Crystal record: HfTiPd4 (Cmmm)

HfTiPd4 was modelled from TiPd2 (I4/mmm) by replacing 50% of the Ti by Hf in an ordered pattern.

How was it computed?
The geometry is from r2SCAN (VASP, 450 eV cutoff) under symmetry constraints. Single-point runs followed with the hybrid HSE06 (VASP) and RPA@r2SCAN (VASP). Values from PBEsol (GPAW) follow a separate relaxation.

Computing times, on virtual CPUs of a shared AMD EPYC server
Method | k-points | One run
r2SCAN (VASP) | 9×8×9 | not given
r2SCAN (GPAW) | 9×8×9 | 5.1 min on 8 CPUs
PBEsol (GPAW) | 9×8×9 | 2.2 min on 6 CPUs
LAK (VASP) | 9×8×9 | not given
HSE06 (VASP) | 8×8×8 | not given
RPA@r2SCAN (VASP) | n/a | not given
One run is the wall time to compute the 6-atom cell from scratch, at fixed geometry with those k-points, plus any analysis of its bands, orbitals and charges, which differs between methods. HSE06 (VASP) takes its exact exchange from every second k-point along each axis. The RPA's time for a cell covers about twenty starts of its program, on the primitive cell and several k-meshes, which count as one run.

The RPA's numerical error is about 5 meV per atom in a crystal with a clear gap and 15 in one without, or at times three times that, so it doesn't resolve smaller differences. HSE06 tends to make a metal's bands too wide and its moments too large, so a GGA is often nearer to measurement. The density of states is a broadened average over interpolated bands, and can be 20% or more from the value at the Fermi level itself.

Where are the atoms?
Orthorhombic, Cmmm (No. 65), with a = 4.710 Å, b = 8.696 Å, c = 4.705 Å
Hf 2a (0, 0, 0)
Ti 2c (0, 1/2, 1/2)
Pd 4i (0, 0.341, 0), 4j (0, 0.161, 1/2)

What does the calculation predict?
Property | r2SCAN | HSE06 | PBEsol | RPA@r2SCAN
Formation energy (eV/atom) | −0.739 | n/a | −0.708 | −0.739
Volume per atom (Å³) | 16.06 | n/a | 15.76 | n/a
Density of states within 0.4 eV of E_F (states/eV per atom) | 0.58 | 0.44 | 0.63 | n/a

It has no band gap in r2SCAN. It has none in HSE06 either.

What is known of its stability?
At 0 K, the machine-learned potential MACE-MPA-0 finds a vibration that is very soft or unstable. Its r2SCAN energy of mixing from TiPd2 and HfPd2 in the I4/mmm structure is +10 meV/atom. In RPA@r2SCAN (VASP), at the r2SCAN geometry, this crystal's energy of mixing from TiPd2 and HfPd2 in the I4/mmm structure is −0.1 meV/atom. Between two structures, the frozen 4f shell of Hf can add up to 5 meV per atom for each 1% by which their volumes differ.